Relaxed structures: InBSb2

The amount of Zn in InBSb2 was varied, by putting it in place of one In atom in cells of 32 and 16 atoms. In each cell the atoms and the lattice relaxed.

Zn substituting for In in InBSb2 (P-4m2), 12.5% Zn, relaxed in PBEsol (VASP):
{"group": "I-42m", "cell": {"a": 11.367, "c": 12.351}, "sites": [["B", "16j", 0.0009, 0.2482, 0.2474], ["In", "2b", 0, 0, 0.5], ["In", "4c", 0, 0.5, 0], ["In", "8i", 0.2478, 0.2478, 0.0013], ["Sb", "8i", 0.1171, 0.1171, 0.1443], ["Sb", "8i", 0.1256, 0.1256, 0.652], ["Sb", "16j", 0.1251, 0.3735, 0.3482], ["Zn", "2a", 0, 0, 0]]}

Zn substituting for In in InBSb2 (P-4m2), 25% Zn, relaxed in PBEsol (VASP):
{"group": "I-4m2", "cell": {"a": 7.931, "c": 12.443}, "sites": [["B", "8h", 0.2483, 0.2517, 0.75], ["In", "2b", 0, 0, 0.5], ["In", "4f", 0, 0.5, 0.5042], ["Sb", "8i", 0, 0.2358, 0.8527], ["Sb", "8i", 0, 0.2526, 0.3487], ["Zn", "2a", 0, 0, 0]]}
